Relaxed structures: NiAs2

Biaxial strain was applied to NiAs2 in the (001) plane. Positive strain is tensile. The atoms and the rest of the lattice relaxed, so that the only stress is the imposed one.

NiAs2 (Pnnm), relaxed in r2SCAN+rVV10 (VASP):
{"group": "Pnnm", "cell": {"a": 4.743, "b": 5.759, "c": 3.542}, "sites": [["As", "4g", 0.2047, 0.3696, 0], ["Ni", "2a", 0, 0, 0]]}

NiAs2 (Pnnm), +0.75% biaxial strain in the (001) plane, relaxed in r2SCAN (VASP):
{"group": "Pnnm", "cell": {"a": 4.79, "b": 5.813, "c": 3.525}, "sites": [["As", "4g", 0.2028, 0.3698, 0], ["Ni", "2a", 0, 0, 0]]}

NiAs2 (Pnnm), +0.75% biaxial strain in the (001) plane, relaxed in PBEsol (Quantum ESPRESSO):
{"group": "Pnnm", "cell": {"a": 4.769, "b": 5.803, "c": 3.507}, "sites": [["As", "4g", 0.2044, 0.3675, 0], ["Ni", "2a", 0, 0, 0]]}

NiAs2 (Pnnm), +0.75% biaxial strain in the (001) plane, relaxed in r2SCAN+rVV10 (VASP):
{"group": "Pnnm", "cell": {"a": 4.778, "b": 5.802, "c": 3.514}, "sites": [["As", "4g", 0.2029, 0.3695, 0], ["Ni", "2a", 0, 0, 0]]}

NiAs2 (Pnnm), +1.5% biaxial strain in the (001) plane, relaxed in r2SCAN (VASP):
{"group": "Pnnm", "cell": {"a": 4.826, "b": 5.857, "c": 3.501}, "sites": [["As", "4g", 0.2012, 0.3698, 0], ["Ni", "2a", 0, 0, 0]]}

NiAs2 (Pnnm), +1.5% biaxial strain in the (001) plane, relaxed in PBEsol (Quantum ESPRESSO):
{"group": "Pnnm", "cell": {"a": 4.804, "b": 5.846, "c": 3.48}, "sites": [["As", "4g", 0.2027, 0.3674, 0], ["Ni", "2a", 0, 0, 0]]}

NiAs2 (Pnnm), +1.5% biaxial strain in the (001) plane, relaxed in r2SCAN+rVV10 (VASP):
{"group": "Pnnm", "cell": {"a": 4.814, "b": 5.846, "c": 3.49}, "sites": [["As", "4g", 0.2013, 0.3694, 0], ["Ni", "2a", 0, 0, 0]]}

NiAs2 (Pnnm), +2.25% biaxial strain in the (001) plane, relaxed in r2SCAN (VASP):
{"group": "Pnnm", "cell": {"a": 4.862, "b": 5.9, "c": 3.477}, "sites": [["As", "4g", 0.1998, 0.3698, 0], ["Ni", "2a", 0, 0, 0]]}

NiAs2 (Pnnm), +2.25% biaxial strain in the (001) plane, relaxed in PBEsol (Quantum ESPRESSO):
{"group": "Pnnm", "cell": {"a": 4.84, "b": 5.889, "c": 3.452}, "sites": [["As", "4g", 0.201, 0.3672, 0], ["Ni", "2a", 0, 0, 0]]}

NiAs2 (Pnnm), +2.25% biaxial strain in the (001) plane, relaxed in r2SCAN+rVV10 (VASP):
{"group": "Pnnm", "cell": {"a": 4.85, "b": 5.889, "c": 3.466}, "sites": [["As", "4g", 0.1997, 0.3693, 0], ["Ni", "2a", 0, 0, 0]]}

NiAs2 (Pnnm), +2.25% biaxial strain in the (001) plane, other dimensions held, relaxed in r2SCAN (VASP):
{"group": "Pnnm", "cell": {"a": 4.862, "b": 5.9, "c": 3.553}, "sites": [["As", "4g", 0.2018, 0.3706, 0], ["Ni", "2a", 0, 0, 0]]}

NiAs2 (Pnnm), +2.25% biaxial strain in the (001) plane, other dimensions held, relaxed in PBEsol (Quantum ESPRESSO):
{"group": "Pnnm", "cell": {"a": 4.84, "b": 5.889, "c": 3.534}, "sites": [["As", "4g", 0.2036, 0.3681, 0], ["Ni", "2a", 0, 0, 0]]}

NiAs2 (Pnnm), +2.25% biaxial strain in the (001) plane, other dimensions held, relaxed in r2SCAN+rVV10 (VASP):
{"group": "Pnnm", "cell": {"a": 4.85, "b": 5.889, "c": 3.542}, "sites": [["As", "4g", 0.2018, 0.3701, 0], ["Ni", "2a", 0, 0, 0]]}
